Relaxed structures: PtCoFe6

One point defect at a time was put into PtCoFe6: Pt vacancy; Fe-on-Pt antisite; Fe vacancy (next to 3 Co, 10 Fe and 1 Pt). The perfect cell has 32 atoms. Its lattice was held, and the atoms relaxed.

A neutral Pt vacancy in PtCoFe6 (R-3m), 32-atom cell, spin-polarized, relaxed in PBEsol:
{"group": "R-3m", "cell": {"a": 8.111, "c": 19.881}, "sites": [["Co", "3b", 0, 0, 0.5], ["Co", "9d", 0, 0.5, 0.5], ["Fe", "6c", 0, 0, 0.1243], ["Fe", "6c", 0, 0, 0.2505], ["Fe", "6c", 0, 0, 0.3794], ["Fe", "18h", 0.0016, 0.5008, 0.2491], ["Fe", "18h", 0.0026, 0.5013, 0.8719], ["Fe", "18h", 0.0206, 0.5103, 0.6231], ["Pt", "9e", 0, 0.5, 0]]}

A neutral Fe-on-Pt antisite in PtCoFe6 (R-3m), 32-atom cell, spin-polarized, relaxed in PBEsol:
{"group": "R-3m", "cell": {"a": 8.111, "c": 19.881}, "sites": [["Co", "3b", 0, 0, 0.5], ["Co", "9d", 0, 0.5, 0.5], ["Fe", "3a", 0, 0, 0], ["Fe", "6c", 0, 0, 0.1259], ["Fe", "6c", 0, 0, 0.2498], ["Fe", "6c", 0, 0, 0.3796], ["Fe", "18h", 0.0004, 0.5002, 0.7502], ["Fe", "18h", 0.0012, 0.5006, 0.8715], ["Fe", "18h", 0.0092, 0.5046, 0.622], ["Pt", "9e", 0, 0.5, 0]]}

A neutral Fe vacancy (next to 3 Co, 10 Fe and 1 Pt) in PtCoFe6 (R-3m), 32-atom cell, spin-polarized, relaxed in PBEsol:
{"group": "R3m", "cell": {"a": 8.111, "c": 19.881}, "sites": [["Co", "3a", 0, 0, 0.5003], ["Co", "9b", 0.1673, 0.3346, 0.8334], ["Fe", "3a", 0, 0, 0.1269], ["Fe", "3a", 0, 0, 0.2497], ["Fe", "3a", 0, 0, 0.3797], ["Fe", "3a", 0, 0, 0.6204], ["Fe", "3a", 0, 0, 0.7559], ["Fe", "9b", 0.0001, 0.5, 0.1291], ["Fe", "9b", 0.0003, 0.5001, 0.6195], ["Fe", "9b", 0.0011, 0.5006, 0.3798], ["Fe", "9b", 0.167, 0.3339, 0.0836], ["Fe", "9b", 0.167, 0.334, 0.2049], ["Fe", "9b", 0.1691, 0.3381, 0.5825], ["Pt", "3a", 0, 0, 0.9971], ["Pt", "9b", 0.0001, 0.5, 0.0002]]}
